Crystal record: CaAu2AgAl2 (P-3m1)

The starting structure is a calculated one from the Alexandria database (agm004744556).

Method
r2SCAN: meta-GGA DFT (our DFT code), gave the structure
PBEsol: plane-wave DFT (our DFT code), relaxed for itself
MACE-MPA-0: machine-learned potential, relaxed for itself

Computing times, on virtual CPUs of a shared AMD EPYC server
Method | k-points | One run
r2SCAN (our DFT code) | 10×10×6 | 42 s on 1 CPU
r2SCAN (VASP) | 10×10×6 | not given
PBEsol (our DFT code) | 10×10×6 | 29 s on 1 CPU
rMS-RPBEl (VASP) | 10×10×6 | not given
r2SCAN+SOC (our DFT code) | 10×10×6 | 90 s on 1 CPU
HSE06 (our DFT code) | 10×10×6 | 38 s on 8 CPUs
MACE-MPA-0 | n/a | under 1 s on 1 CPU
One run is the wall time to compute the 6-atom cell from scratch, at fixed geometry with those k-points, plus any analysis of its bands, orbitals and charges, which differs between methods.

The density of states is a broadened average over interpolated bands, and can be 20% or more from the value at the Fermi level itself.

Structure
The crystal is trigonal (P-3m1). Its primitive cell in extended XYZ format, in Å:
6
Lattice="4.416 0 0 -2.208 3.8243 0 0 0 7.0164" pbc="T T T"
Al 0 2.55 4.743
Al 2.208 1.275 2.273
Ca 0 0 0
Ag 0 0 3.508
Au 0 2.55 1.982
Au 2.208 1.275 5.034

Properties
Property | Method and value
Formation energy (eV/atom) | r2SCAN gives −0.546, PBEsol gives −0.538, MACE-MPA-0 gives −0.520
Volume per atom (Å³) | r2SCAN gives 19.75, PBEsol gives 19.06, MACE-MPA-0 gives 19.95
Bulk modulus (GPa) | PBEsol gives 73, MACE-MPA-0 gives 65
Density of states at E_F (states/eV per atom) | r2SCAN gives 0.34, PBEsol gives 0.33
Shear modulus (GPa) | PBEsol gives 35, MACE-MPA-0 gives 31
Debye temperature from elasticity (K) | PBEsol gives 251, MACE-MPA-0 gives 237
Highest phonon at Γ (cm⁻¹) | PBEsol gives 276, MACE-MPA-0 gives 250

It has no band gap in r2SCAN. It has none in HSE06 either.

Stability
At 0 K, PBEsol finds no imaginary vibration at the zone centre.